Relaxed structures: TaNbCN

Biaxial strain was applied to TaNbCN in the (11-20) plane. Positive strain is tensile. The atoms and the rest of the lattice relaxed, so that the only stress is the imposed one.

TaNbCN (R3m), -1.5% biaxial strain in the (11-20) plane, relaxed in LDA (VASP):
{"group": "Cm", "cell": {"a": 5.308, "b": 3.144, "c": 5.323, "beta": 109.42}, "sites": [["C", "2a", 0.2487, 0.5, 0.2467], ["N", "2a", 0.252, 0, 0.7554], ["Nb", "2a", 0.4929, 0, 0.483], ["Ta", "2a", 0.0064, 0, 0.0149]]}

TaNbCN (R3m), +1.5% biaxial strain in the (11-20) plane, relaxed in LDA (VASP):
{"group": "Cm", "cell": {"a": 5.47, "b": 3.082, "c": 5.485, "beta": 109.42}, "sites": [["C", "2a", 0.2511, 0, 0.7539], ["N", "2a", 0.248, 0.5, 0.2429], ["Nb", "2a", 0.0049, 0.5, 0.5202], ["Ta", "2a", 0.496, 0.5, 0.9831]]}

TaNbCN (R3m), +3% biaxial strain in the (11-20) plane, relaxed in LDA (VASP):
{"group": "Cm", "cell": {"a": 5.551, "b": 3.054, "c": 5.566, "beta": 109.42}, "sites": [["C", "2a", 0.251, 0, 0.7542], ["N", "2a", 0.2482, 0.5, 0.2416], ["Nb", "2a", 0.0032, 0.5, 0.522], ["Ta", "2a", 0.4976, 0.5, 0.9822]]}

TaNbCN (R3m), +3% biaxial strain in the (11-20) plane, other dimensions held, relaxed in LDA (VASP):
{"group": "Cm", "cell": {"a": 5.551, "b": 3.111, "c": 5.566, "beta": 109.42}, "sites": [["C", "2a", 0.2512, 0, 0.7544], ["N", "2a", 0.2476, 0.5, 0.2411], ["Nb", "2a", 0.0051, 0.5, 0.5229], ["Ta", "2a", 0.496, 0.5, 0.9816]]}
